Relaxed structures: YInSe3

Films of YInSe3 were cut with (010) or (100) faces. Each has the bulk's composition, and bare surfaces. Indices refer to the conventional cell of the ordered crystal (P21/m). The in-plane lattice was held at the bulk's, and all atoms relaxed.

The (010) surface of YInSe3 (P21/m), 14.5 Å film, relaxed in r2SCAN (VASP):
35
Lattice="10.708 -0.3197 0 -2.1993 6.9858 0 0 0 25.3868" pbc="T T F"
Se 2.494 5.459 6.135
Se -0.716 2.402 6.568
Se 6.119 3.708 6.678
Y 5.004 1.189 6.905
In 0.286 4.623 7.033
In 8.149 2.893 8.236
Se -1.527 5.873 8.398
Se 3.026 2.02 8.483
Y 4.13 4.631 8.483
Se 6.779 0.453 8.789
Se 2.014 5.396 10.489
Se 9.329 2.279 10.627
Y 4.648 1.273 10.719
In -0.545 5.046 10.674
Se 5.706 3.955 10.753
Se 6.547 0.533 12.693
Se 2.827 1.99 12.693
In 7.735 3.021 12.693
Y 3.744 4.65 12.693
Se 8.789 5.637 12.693
Se 5.706 3.955 14.633
Y 4.648 1.273 14.668
In -0.545 5.046 14.713
Se 9.329 2.279 14.76
Se 2.014 5.396 14.897
Se 6.779 0.453 16.597
Se 3.026 2.02 16.904
Y 4.13 4.631 16.904
Se -1.527 5.873 16.989
In 8.149 2.893 17.15
In 0.286 4.623 18.354
Y 5.004 1.189 18.482
Se 6.119 3.708 18.709
Se -0.716 2.402 18.818
Se 2.494 5.459 19.252

The (010) surface of YInSe3 (P21/m), 14.5 Å film, relaxed in PBEsol (GPAW):
35
Lattice="10.1889 0.0008 0 -1.8844 6.959 0 0 0 25.3868" pbc="T T F"
Se 2.551 5.652 6.171
Se -0.487 2.312 6.54
Se 5.892 3.799 6.64
Y 4.701 1.37 7.009
In 0.48 4.532 7.085
In 7.882 3.049 8.258
Se -1.401 5.727 8.412
Y 4.095 4.851 8.518
Se 2.786 2.352 8.57
Se 6.491 0.662 8.88
Se 2.08 5.681 10.489
Se 9.161 2.462 10.612
In -0.381 4.962 10.678
Y 4.389 1.542 10.759
Se 5.625 4.108 10.753
Se 6.287 0.744 12.693
Se 2.612 2.359 12.693
In 7.578 3.14 12.693
Y 3.737 4.915 12.693
Se 8.414 5.81 12.693
Y 4.389 1.542 14.628
Se 5.625 4.108 14.634
In -0.381 4.962 14.709
Se 9.161 2.462 14.775
Se 2.08 5.681 14.897
Se 6.491 0.662 16.507
Se 2.786 2.352 16.816
Y 4.095 4.851 16.869
Se -1.401 5.727 16.975
In 7.882 3.049 17.128
In 0.48 4.532 18.302
Y 4.701 1.37 18.378
Se 5.892 3.799 18.747
Se -0.487 2.312 18.847
Se 2.551 5.652 19.215
